Relaxed structures: Ba2HfZrF12

Biaxial strain was applied to Ba2HfZrF12 in the (100) plane. Positive strain is tensile. Indices refer to the conventional cell of the ordered crystal (C222). The atoms and the rest of the lattice relaxed, so that the only stress is the imposed one.

Ba2HfZrF12 (C222), relaxed in PBEsol (VASP):
{"group": "C222", "cell": {"a": 7.565, "b": 11.34, "c": 5.468}, "sites": [["Ba", "4k", 0.25, 0.25, 0.4419], ["F", "8l", 0.0567, 0.1267, 0.7486], ["F", "8l", 0.0584, 0.3747, 0.7509], ["F", "8l", 0.2481, 0.4316, 0.1532], ["Hf", "2b", 0, 0.5, 0], ["Zr", "2a", 0, 0, 0]]}

Ba2HfZrF12 (C222), relaxed in r2SCAN (VASP):
{"group": "C222", "cell": {"a": 7.579, "b": 11.494, "c": 5.442}, "sites": [["Ba", "4k", 0.25, 0.25, 0.4369], ["F", "8l", 0.0569, 0.1272, 0.751], ["F", "8l", 0.0586, 0.3746, 0.7537], ["F", "8l", 0.2481, 0.4348, 0.1586], ["Hf", "2b", 0, 0.5, 0], ["Zr", "2a", 0, 0, 0]]}

Ba2HfZrF12 (C222), +0.5% biaxial strain in the (100) plane, relaxed in HSE06 (VASP):
{"group": "C222", "cell": {"a": 7.611, "b": 11.426, "c": 5.564}, "sites": [["Ba", "4k", 0.25, 0.25, 0.4444], ["F", "8l", 0.0563, 0.1247, 0.7503], ["F", "8l", 0.058, 0.3767, 0.7526], ["F", "8l", 0.2482, 0.4301, 0.1475], ["Hf", "2b", 0, 0.5, 0], ["Zr", "2a", 0, 0, 0]]}

Ba2HfZrF12 (C222), +0.5% biaxial strain in the (100) plane, relaxed in PBEsol (VASP):
{"group": "C222", "cell": {"a": 7.547, "b": 11.397, "c": 5.495}, "sites": [["Ba", "4k", 0.25, 0.25, 0.4422], ["F", "8l", 0.0568, 0.1262, 0.7491], ["F", "8l", 0.0585, 0.3752, 0.7514], ["F", "8l", 0.2481, 0.4314, 0.1522], ["Hf", "2b", 0, 0.5, 0], ["Zr", "2a", 0, 0, 0]]}

Ba2HfZrF12 (C222), +0.5% biaxial strain in the (100) plane, relaxed in r2SCAN (VASP):
{"group": "C222", "cell": {"a": 7.562, "b": 11.546, "c": 5.473}, "sites": [["Ba", "4k", 0.25, 0.25, 0.4374], ["F", "8l", 0.057, 0.1267, 0.7513], ["F", "8l", 0.0587, 0.3751, 0.7541], ["F", "8l", 0.2481, 0.4345, 0.1572], ["Hf", "2b", 0, 0.5, 0], ["Zr", "2a", 0, 0, 0]]}

Ba2HfZrF12 (C222), +1% biaxial strain in the (100) plane, relaxed in HSE06 (VASP):
{"group": "C222", "cell": {"a": 7.595, "b": 11.483, "c": 5.591}, "sites": [["Ba", "4k", 0.25, 0.25, 0.4446], ["F", "8l", 0.0564, 0.1243, 0.7508], ["F", "8l", 0.0581, 0.3772, 0.753], ["F", "8l", 0.2482, 0.43, 0.1466], ["Hf", "2b", 0, 0.5, 0], ["Zr", "2a", 0, 0, 0]]}

Ba2HfZrF12 (C222), +1% biaxial strain in the (100) plane, relaxed in PBEsol (VASP):
{"group": "C222", "cell": {"a": 7.53, "b": 11.453, "c": 5.522}, "sites": [["Ba", "4k", 0.25, 0.25, 0.4427], ["F", "8l", 0.0569, 0.1258, 0.7495], ["F", "8l", 0.0586, 0.3757, 0.7518], ["F", "8l", 0.2481, 0.4313, 0.1511], ["Hf", "2b", 0, 0.5, 0], ["Zr", "2a", 0, 0, 0]]}

Ba2HfZrF12 (C222), +1% biaxial strain in the (100) plane, relaxed in r2SCAN (VASP):
{"group": "C222", "cell": {"a": 7.546, "b": 11.604, "c": 5.5}, "sites": [["Ba", "4k", 0.25, 0.25, 0.4377], ["F", "8l", 0.0571, 0.1262, 0.7517], ["F", "8l", 0.0588, 0.3756, 0.7545], ["F", "8l", 0.2481, 0.4342, 0.1559], ["Hf", "2b", 0, 0.5, 0], ["Zr", "2a", 0, 0, 0]]}

Ba2HfZrF12 (C222), +1.5% biaxial strain in the (100) plane, relaxed in HSE06 (VASP):
{"group": "C222", "cell": {"a": 7.579, "b": 11.54, "c": 5.619}, "sites": [["Ba", "4k", 0.25, 0.25, 0.4449], ["F", "8l", 0.0564, 0.1239, 0.7513], ["F", "8l", 0.0581, 0.3776, 0.7536], ["F", "8l", 0.2482, 0.43, 0.1457], ["Hf", "2b", 0, 0.5, 0], ["Zr", "2a", 0, 0, 0]]}

Ba2HfZrF12 (C222), +1.5% biaxial strain in the (100) plane, relaxed in PBEsol (VASP):
{"group": "C222", "cell": {"a": 7.514, "b": 11.51, "c": 5.55}, "sites": [["Ba", "4k", 0.25, 0.25, 0.4431], ["F", "8l", 0.0569, 0.1254, 0.75], ["F", "8l", 0.0587, 0.3761, 0.7523], ["F", "8l", 0.2482, 0.4312, 0.1502], ["Hf", "2b", 0, 0.5, 0], ["Zr", "2a", 0, 0, 0]]}

Ba2HfZrF12 (C222), +1.5% biaxial strain in the (100) plane, relaxed in r2SCAN (VASP):
{"group": "C222", "cell": {"a": 7.531, "b": 11.661, "c": 5.528}, "sites": [["Ba", "4k", 0.25, 0.25, 0.4381], ["F", "8l", 0.0571, 0.1258, 0.7521], ["F", "8l", 0.0589, 0.3761, 0.7549], ["F", "8l", 0.2481, 0.4341, 0.1548], ["Hf", "2b", 0, 0.5, 0], ["Zr", "2a", 0, 0, 0]]}

Ba2HfZrF12 (C222), +1.5% biaxial strain in the (100) plane, other dimensions held, relaxed in HSE06 (VASP):
{"group": "C222", "cell": {"a": 7.628, "b": 11.54, "c": 5.619}, "sites": [["Ba", "4k", 0.25, 0.25, 0.4458], ["F", "8l", 0.0561, 0.1237, 0.7514], ["F", "8l", 0.0578, 0.3778, 0.7536], ["F", "8l", 0.2482, 0.4298, 0.1454], ["Hf", "2b", 0, 0.5, 0], ["Zr", "2a", 0, 0, 0]]}

Ba2HfZrF12 (C222), +1.5% biaxial strain in the (100) plane, other dimensions held, relaxed in PBEsol (VASP):
{"group": "C222", "cell": {"a": 7.565, "b": 11.51, "c": 5.55}, "sites": [["Ba", "4k", 0.25, 0.25, 0.4441], ["F", "8l", 0.0565, 0.1251, 0.7499], ["F", "8l", 0.0583, 0.3764, 0.7522], ["F", "8l", 0.2481, 0.4308, 0.1495], ["Hf", "2b", 0, 0.5, 0], ["Zr", "2a", 0, 0, 0]]}

Ba2HfZrF12 (C222), +1.5% biaxial strain in the (100) plane, other dimensions held, relaxed in r2SCAN (VASP):
{"group": "C222", "cell": {"a": 7.581, "b": 11.661, "c": 5.528}, "sites": [["Ba", "4k", 0.25, 0.25, 0.4392], ["F", "8l", 0.0567, 0.1255, 0.7519], ["F", "8l", 0.0585, 0.3764, 0.7547], ["F", "8l", 0.2481, 0.4337, 0.1541], ["Hf", "2b", 0, 0.5, 0], ["Zr", "2a", 0, 0, 0]]}
